Crystal record: C5Sb4 (R3c)

This crystal was built from C5N4 (R3c) by replacing N by Sb.

Method
r2SCAN+D3(BJ): meta-GGA DFT (our DFT code), gave the structure
HSE06+D3(BJ): hybrid DFT (VASP), at the r2SCAN+D3(BJ) geometry
rVV10: plane-wave DFT (our DFT code), relaxed for itself
r2SCAN50: hybrid DFT (our DFT code), at the r2SCAN+D3(BJ) geometry

Computing times, on virtual CPUs of a shared Intel Xeon server
Method | k-points | One run
r2SCAN+D3(BJ) (our DFT code) | 4×4×4 | 2.2 min on 2 CPUs
rVV10 (our DFT code) | 4×4×4 | 1.9 min on 1 CPU
r2SCAN (our DFT code) | 4×4×4 | 3 min on 2 CPUs
r2SCAN50 (our DFT code) | 3×3×3 | 7.2 min on 2 CPUs
HSE06+D3(BJ) (VASP) | 3×3×3 | not given
One run is the wall time to compute the 18-atom cell from scratch, at fixed geometry with those k-points, plus any analysis of its bands, orbitals and charges, which differs between methods.

A machine-learned potential finds that this structure, once disturbed, distorts and gains at least 442 meV per atom. Spin-orbit coupling is left out of the properties listed below, though the crystal holds Sb. The formation energy's elemental references include diamond-cubic C. r2SCAN50 is a global hybrid on r2SCAN. r2SCAN50 typically makes a semiconductor's gap 2.2 eV too wide.

Properties
Property | r2SCAN+D3(BJ) | HSE06+D3(BJ) | rVV10 | r2SCAN50
Band gap (eV) | 0.03 | 0.19 | 0.00 | 1.45
Formation energy (eV/atom) | 1.413 | n/a | 1.329 | n/a
Volume per atom (Å³) | 17.43 | n/a | 18.48 | n/a
Highest TO phonon at Γ (cm⁻¹) | 1189 | n/a | 1140 | n/a

Stability
At 0 K, r2SCAN+D3(BJ) finds it unstable, with imaginary vibration at the zone centre (down to 354i cm⁻¹). In r2SCAN+D3(BJ) it is unstable against its elements.

Structure
The crystal is trigonal, R3c (No. 161, hexagonal axes), with a = 8.839 Å, c = 13.912 Å. Its sites are C 6a (0, 0, 0.0088), 6a (0, 0, 0.1128), 18b (0.1867, 0.0447, 0.1301); Sb 6a (0, 0, 0.3591), 18b (0.0199, 0.3104, 0.2552).